Relaxed structures: MgO

Superlattices of MgO and ZnO were built with (001) interfaces. Each has n planes of Mg and then n of Zn, and n was varied. Each stands free: its atoms and lattice relaxed, so the two kinds of layer share one in-plane lattice. The two pure crystals are given unstrained, in the same structure.

MgO (Fm-3m), relaxed in PBEsol (Quantum ESPRESSO):
{"group": "Fm-3m", "cell": {"a": 4.215}, "sites": [["Mg", "4a", 0, 0, 0], ["O", "4b", 0, 0, 0.5]]}

MgO (Fm-3m), relaxed in PBEsol+D3(BJ) (GPAW):
{"group": "Fm-3m", "cell": {"a": 4.181}, "sites": [["Mg", "4a", 0, 0, 0], ["O", "4b", 0, 0, 0.5]]}

MgO (Fm-3m), relaxed in r2SCAN-L (VASP):
{"group": "Fm-3m", "cell": {"a": 4.194}, "sites": [["Mg", "4a", 0, 0, 0], ["O", "4b", 0, 0, 0.5]]}

MgO (Fm-3m), relaxed in r2SCAN (GPAW):
{"group": "Fm-3m", "cell": {"a": 4.211}, "sites": [["Mg", "4a", 0, 0, 0], ["O", "4b", 0, 0, 0.5]]}

MgO (Fm-3m), relaxed in PBEsol0 (VASP):
{"group": "Fm-3m", "cell": {"a": 4.173}, "sites": [["Mg", "4a", 0, 0, 0], ["O", "4b", 0, 0, 0.5]]}

MgO (Fm-3m), relaxed in vdW-DF (SIESTA):
{"group": "Fm-3m", "cell": {"a": 4.309}, "sites": [["Mg", "4a", 0, 0, 0], ["O", "4b", 0, 0, 0.5]]}

MgZnO2 (P4/mmm), 1 + 1 superlattice, relaxed in PBEsol (Quantum ESPRESSO):
{"group": "P4/mmm", "cell": {"a": 3.002, "c": 4.237}, "sites": [["Mg", "1d", 0.5, 0.5, 0.5], ["O", "1b", 0, 0, 0.5], ["O", "1c", 0.5, 0.5, 0], ["Zn", "1a", 0, 0, 0]]}

MgZnO2 (P4/mmm), 1 + 1 superlattice, relaxed in PBEsol+D3(BJ) (GPAW):
{"group": "P4/mmm", "cell": {"a": 2.98, "c": 4.207}, "sites": [["Mg", "1d", 0.5, 0.5, 0.5], ["O", "1b", 0, 0, 0.5], ["O", "1c", 0.5, 0.5, 0], ["Zn", "1a", 0, 0, 0]]}

MgZnO2 (P4/mmm), 1 + 1 superlattice, relaxed in r2SCAN-L (VASP):
{"group": "P4/mmm", "cell": {"a": 3.008, "c": 4.243}, "sites": [["Mg", "1d", 0.5, 0.5, 0.5], ["O", "1b", 0, 0, 0.5], ["O", "1c", 0.5, 0.5, 0], ["Zn", "1a", 0, 0, 0]]}

MgZnO2 (P4/mmm), 1 + 1 superlattice, relaxed in PBEsol0 (VASP):
{"group": "P4/mmm", "cell": {"a": 2.978, "c": 4.206}, "sites": [["Mg", "1d", 0.5, 0.5, 0.5], ["O", "1b", 0, 0, 0.5], ["O", "1c", 0.5, 0.5, 0], ["Zn", "1a", 0, 0, 0]]}

MgZnO2 (P4/mmm), 1 + 1 superlattice, relaxed in HSE06 (VASP):
{"group": "P4/mmm", "cell": {"a": 3.004, "c": 4.242}, "sites": [["Mg", "1d", 0.5, 0.5, 0.5], ["O", "1b", 0, 0, 0.5], ["O", "1c", 0.5, 0.5, 0], ["Zn", "1a", 0, 0, 0]]}

MgZnO2 (P4/mmm), 1 + 1 superlattice, relaxed in vdW-DF (SIESTA):
{"group": "P4/mmm", "cell": {"a": 3.077, "c": 4.346}, "sites": [["Mg", "1d", 0.5, 0.5, 0.5], ["O", "1b", 0, 0, 0.5], ["O", "1c", 0.5, 0.5, 0], ["Zn", "1a", 0, 0, 0]]}

MgZnO2 (P4/nmm), 2 + 2 superlattice, relaxed in PBEsol (Quantum ESPRESSO):
{"group": "P4/nmm", "origin": 2, "cell": {"a": 3.002, "c": 8.476}, "sites": [["Mg", "2c", 0.25, 0.25, 0.626], ["O", "2c", 0.25, 0.25, 0.3774], ["O", "2c", 0.25, 0.25, 0.8735], ["Zn", "2c", 0.25, 0.25, 0.1251]]}

MgZnO2 (P4/nmm), 2 + 2 superlattice, relaxed in HSE06 (VASP):
{"group": "P4/nmm", "origin": 2, "cell": {"a": 3.002, "c": 8.489}, "sites": [["Mg", "2c", 0.25, 0.25, 0.6249], ["O", "2c", 0.25, 0.25, 0.3781], ["O", "2c", 0.25, 0.25, 0.8722], ["Zn", "2c", 0.25, 0.25, 0.126]]}

MgZnO2 (P4/mmm), 3 + 3 superlattice, relaxed in PBEsol (Quantum ESPRESSO):
{"group": "P4/mmm", "cell": {"a": 2.999, "c": 12.729}, "sites": [["Mg", "1b", 0, 0, 0.5], ["Mg", "2h", 0.5, 0.5, 0.3339], ["O", "1a", 0, 0, 0], ["O", "1d", 0.5, 0.5, 0.5], ["O", "2g", 0, 0, 0.3357], ["O", "2h", 0.5, 0.5, 0.1687], ["Zn", "1c", 0.5, 0.5, 0], ["Zn", "2g", 0, 0, 0.1679]]}

MgZnO2 (P4/mmm), 3 + 3 superlattice, relaxed in HSE06 (VASP):
{"group": "P4/mmm", "cell": {"a": 3.0, "c": 12.751}, "sites": [["Mg", "1b", 0, 0, 0.5], ["Mg", "2h", 0.5, 0.5, 0.3352], ["O", "1a", 0, 0, 0], ["O", "1d", 0.5, 0.5, 0.5], ["O", "2g", 0, 0, 0.3368], ["O", "2h", 0.5, 0.5, 0.1701], ["Zn", "1c", 0.5, 0.5, 0], ["Zn", "2g", 0, 0, 0.1691]]}

ZnO (Fm-3m), relaxed in PBEsol (Quantum ESPRESSO):
{"group": "Fm-3m", "cell": {"a": 4.266}, "sites": [["O", "4b", 0, 0, 0.5], ["Zn", "4a", 0, 0, 0]]}

ZnO (Fm-3m), relaxed in PBEsol+D3(BJ) (GPAW):
{"group": "Fm-3m", "cell": {"a": 4.237}, "sites": [["O", "4b", 0, 0, 0.5], ["Zn", "4a", 0, 0, 0]]}

ZnO (Fm-3m), relaxed in r2SCAN-L (VASP):
{"group": "Fm-3m", "cell": {"a": 4.298}, "sites": [["O", "4b", 0, 0, 0.5], ["Zn", "4a", 0, 0, 0]]}

ZnO (Fm-3m), relaxed in PBEsol0 (VASP):
{"group": "Fm-3m", "cell": {"a": 4.239}, "sites": [["O", "4b", 0, 0, 0.5], ["Zn", "4a", 0, 0, 0]]}

ZnO (Fm-3m), relaxed in HSE06 (VASP):
{"group": "Fm-3m", "cell": {"a": 4.286}, "sites": [["O", "4b", 0, 0, 0.5], ["Zn", "4a", 0, 0, 0]]}

ZnO (Fm-3m), relaxed in vdW-DF (SIESTA):
{"group": "Fm-3m", "cell": {"a": 4.381}, "sites": [["O", "4b", 0, 0, 0.5], ["Zn", "4a", 0, 0, 0]]}
